Relaxed structures: NbOCl2Br

One point defect at a time was put into NbOCl2Br: O vacancy; Nb vacancy. The perfect cell has 30 atoms. Its lattice was held, and the atoms relaxed.

NbOCl2Br (C2), relaxed in rVV10:
{"group": "C2", "cell": {"a": 12.541, "b": 3.915, "c": 10.937, "beta": 116.57}, "sites": [["Br", "4c", 0.0993, 0.0534, 0.4073], ["Cl", "4c", 0.1067, 0.0601, 0.9516], ["Cl", "4c", 0.1758, 0.554, 0.721], ["Nb", "4c", 0.1198, 0.0062, 0.1942], ["O", "4c", 0.1086, 0.5458, 0.1785]]}

A neutral O vacancy in NbOCl2Br (C2), 30-atom cell, spin-polarized, relaxed in rVV10 (doubtful: the result may have an error that comes from the set-up or the analysis):
29
Lattice="-6.2661 -5.8719 -0.2365 -6.2661 5.8719 -0.2365 5.2585 0 -9.5905" pbc="T T T"
Cl -2.553 -1.961 -9.389
Cl -2.581 2.169 -9.399
Cl 3.692 0.394 -9.161
Nb -6.853 0.024 -8.175
O -0.571 0.189 -8.014
O -0.569 4.117 -8.001
Nb -0.552 -1.588 -7.947
Nb -0.519 2.154 -7.87
Cl -4.774 0.502 -7.295
Cl -4.656 -3.719 -7.185
Cl 1.539 -1.999 -7.057
Br -8.21 0.328 -6.149
Br -1.9 -1.947 -5.921
Br -1.926 2.135 -5.822
Br -5.356 -1.714 -4.248
Br -5.337 2.143 -4.147
Br 0.89 0.127 -4.001
Cl -8.879 -1.672 -3.058
Cl -2.545 -3.739 -2.814
Cl -2.615 0.102 -2.817
Nb -6.742 -1.935 -2.234
O -6.719 -3.753 -2.141
Nb -6.7 1.959 -2.103
Nb -0.473 0.011 -1.962
O -6.638 0.138 -1.933
O -6.651 4.087 -1.942
Cl -10.986 0.369 -0.86
Cl -4.704 -1.944 -0.625
Cl -4.633 2.168 -0.618

A neutral Nb vacancy in NbOCl2Br (C2), 30-atom cell, spin-polarized, relaxed in rVV10 (doubtful: the result may have an error that comes from the set-up or the analysis):
29
Lattice="-6.2661 -5.8719 -0.2365 -6.2661 5.8719 -0.2365 5.2585 0 -9.5905" pbc="T T T"
Cl -2.612 2.177 -9.368
Cl -2.587 -1.64 -9.317
Cl 3.379 0.276 -9.105
O -0.467 0.231 -8.073
O -0.63 4.254 -8.138
Nb -0.461 1.991 -7.963
O -0.693 -3.703 -7.912
Nb -0.388 -2.014 -7.933
Cl -4.688 -3.559 -7.14
Cl 1.7 -1.807 -6.953
Br -6.674 -0.575 -7.006
Cl -4.581 0.256 -7.047
Br -1.962 2.18 -5.961
Br -1.619 -1.499 -5.682
Br -5.374 2.211 -4.107
Br -5.322 -1.815 -4.014
Br 0.466 0.065 -4.046
Cl -8.882 -1.604 -3.17
Cl -2.622 -3.844 -2.985
Cl -2.717 0.292 -2.853
Nb -6.85 2.003 -2.156
Nb -6.868 -1.914 -2.085
O -6.933 -3.697 -1.942
O -6.71 0.211 -1.913
O -6.971 4.069 -1.881
Nb -0.787 0.015 -1.528
Cl -11.084 0.29 -1.264
Cl -4.666 -1.824 -0.628
Cl -4.708 2.36 -0.637
